Relaxed structures: GaAl4As3Sb2

Films of GaAl4As3Sb2 with (11-20) faces were cut to different thicknesses. Each has the bulk's composition, and bare surfaces. Indices refer to the conventional cell of the ordered crystal (R3m). The in-plane lattice was held at the bulk's, and all atoms relaxed.

GaAl4As3Sb2 (R3m), relaxed in PBEsol (VASP):
{"group": "R3m", "cell": {"a": 4.153, "c": 50.968}, "sites": [["Al", "3a", 0, 0, 0.2052], ["Al", "3a", 0, 0, 0.3946], ["Al", "3a", 0, 0, 0.7999], ["Al", "3a", 0, 0, 0.9983], ["As", "3a", 0, 0, 0.3463], ["As", "3a", 0, 0, 0.5533], ["As", "3a", 0, 0, 0.95], ["Ga", "3a", 0, 0, 0.6016], ["Sb", "3a", 0, 0, 0.153], ["Sb", "3a", 0, 0, 0.7478]]}

The (11-20) surface of GaAl4As3Sb2 (R3m), 4.2 Å film, relaxed in PBEsol (VASP):
20
Lattice="17.1576 0 0 -1.0052 7.1227 0 0 0 15.0766" pbc="T T F"
Sb 11.973 5.663 6.048
Sb 8.88 2.57 6.052
As 16.021 1.397 6.382
As 1.859 4.077 6.402
As 4.837 6.776 6.374
Al 13.887 0.689 7.335
Al 6.64 1.783 7.27
Al 9.761 4.778 7.26
Ga 2.672 6.184 7.302
Al -0.308 3.478 7.353
Al 13.385 4.25 7.741
Al -0.811 7.04 7.724
Al 10.263 1.217 7.817
Ga 3.174 2.623 7.775
Al 6.137 5.344 7.806
As 2.362 0.515 8.674
As 5.339 3.215 8.703
As 15.518 4.958 8.694
Sb 12.475 2.102 9.029
Sb 8.377 6.131 9.025

The (11-20) surface of GaAl4As3Sb2 (R3m), 6.2 Å film, relaxed in PBEsol (VASP):
30
Lattice="17.1576 0 0 -1.0052 7.1227 0 0 0 17.1531" pbc="T T F"
Sb 8.968 2.395 6.085
Sb 12.289 5.307 6.096
As 16.306 1.123 6.37
As 2.039 3.914 6.366
As 4.908 6.725 6.362
Al 9.771 4.804 6.821
Al 13.982 0.607 6.883
Al 6.507 1.901 6.974
Al -0.263 3.41 7.006
Ga 2.618 6.206 6.992
Al 17.051 0.219 8.577
As 2.365 0.503 8.577
Al 9.8 1.72 8.577
Sb 12.494 2.01 8.577
Ga 2.802 2.988 8.577
As 5.285 3.337 8.577
Al 13.139 4.604 8.577
As 15.628 4.847 8.577
Al 5.665 5.845 8.577
Sb 8.348 6.201 8.577
Al -0.263 3.41 10.147
Al 6.507 1.901 10.179
Ga 2.618 6.206 10.161
Al 13.982 0.607 10.271
Al 9.771 4.804 10.333
As 16.306 1.123 10.783
As 2.039 3.914 10.787
As 4.908 6.725 10.791
Sb 8.968 2.395 11.069
Sb 12.289 5.307 11.057

The (11-20) surface of GaAl4As3Sb2 (R3m), 8.3 Å film, relaxed in PBEsol (VASP):
40
Lattice="17.1576 0 0 -1.0052 7.1227 0 0 0 19.2297" pbc="T T F"
Sb 8.951 2.395 5.969
Sb 12.276 5.327 5.957
As 16.336 1.129 6.39
As 2.036 3.925 6.425
As 4.887 6.72 6.403
Al 9.832 4.722 6.874
Al 14.043 0.531 6.96
Al 6.593 1.843 7.105
Al -0.219 3.372 7.178
Ga 2.641 6.178 7.157
Al 9.936 1.588 8.323
Al 13.173 4.508 8.346
Al 17.097 0.152 8.517
Ga 2.896 2.921 8.515
Al 5.758 5.746 8.491
Sb 12.577 1.94 8.627
Sb 8.416 6.119 8.618
As 2.398 0.469 8.684
As 5.352 3.27 8.658
As 15.626 4.811 8.651
As 1.895 4.031 10.545
As 16.129 1.249 10.579
Sb 8.919 2.558 10.612
Sb 12.074 5.501 10.603
As 4.85 6.831 10.572
Al 6.261 2.185 10.738
Al 16.594 3.713 10.713
Ga 2.393 6.482 10.715
Al 13.676 0.947 10.884
Al 9.433 5.15 10.907
Ga 3.143 2.617 12.073
Al 6.09 5.404 12.124
Al -0.721 6.933 12.051
Al 13.54 4.093 12.269
Al 10.335 1.16 12.355
As 2.539 0.363 12.805
As 5.39 3.159 12.826
As 15.833 4.691 12.839
Sb 12.778 1.765 13.273
Sb 8.449 5.957 13.261
